Ni4P3S5 (R3)

This crystal was built from Ni4As3S5 (R3) by replacing As by P.

How was it computed?
VASP relaxed the cell in r2SCAN, with PBE PAW potentials (P, S, Ni), a 450 eV cutoff, Gaussian smearing of 0.1 eV. A copy was also relaxed with PBEsol (VASP) and the machine-learned potential MACE-MPA-0.

Computing times, on virtual CPUs of a shared Intel Xeon server
Method | k-points | One run
r2SCAN (VASP) | 6×6×6 | 4.7 min on 4 CPUs
PBEsol (VASP) | 6×6×6 | 2.8 min on 1 CPU
SCAN (VASP) | 6×6×6 | 5 min on 4 CPUs
MACE-MPA-0 | n/a | under 1 s on 1 CPU
One run is the wall time to compute the 12-atom cell from scratch, at fixed geometry with those k-points, plus any analysis of its bands, orbitals and charges, which differs between methods.

The properties listed below are for a state with no moment on Ni. The formation energy's elemental references include orthorhombic P and the S8 molecule. The density of states is a broadened average over interpolated bands, and can be 20% or more from the value at the Fermi level itself.

Where are the atoms?
Trigonal, R3 (No. 146, hexagonal axes), with a = 7.893 Å, c = 9.491 Å
S 3a (0, 0, 0.391), 9b (0.4072, 0.3135, 0.203), 3a (0, 0, 0.608)
Ni 3a (0, 0, 0.006), 9b (0.1598, 0.3330, 0.332)
P 9b (0.2580, 0.0197, 0.130)

What is known of its stability?
At 0 K, MACE-MPA-0 finds no imaginary vibration at the zone centre.

What does the calculation predict?
Property | Method and value
Formation energy (eV/atom) | r2SCAN gives −0.398, PBEsol gives −0.444, MACE-MPA-0 gives −0.342
Volume per atom (Å³) | r2SCAN gives 14.22, PBEsol gives 13.72, MACE-MPA-0 gives 14.60
Bulk modulus (GPa) | MACE-MPA-0 gives 104
Density of states within 0.4 eV of E_F (states/eV per atom) | r2SCAN gives 0.54, PBEsol gives 0.54

It has no band gap in r2SCAN, and the states at the Fermi level are mainly Ni d.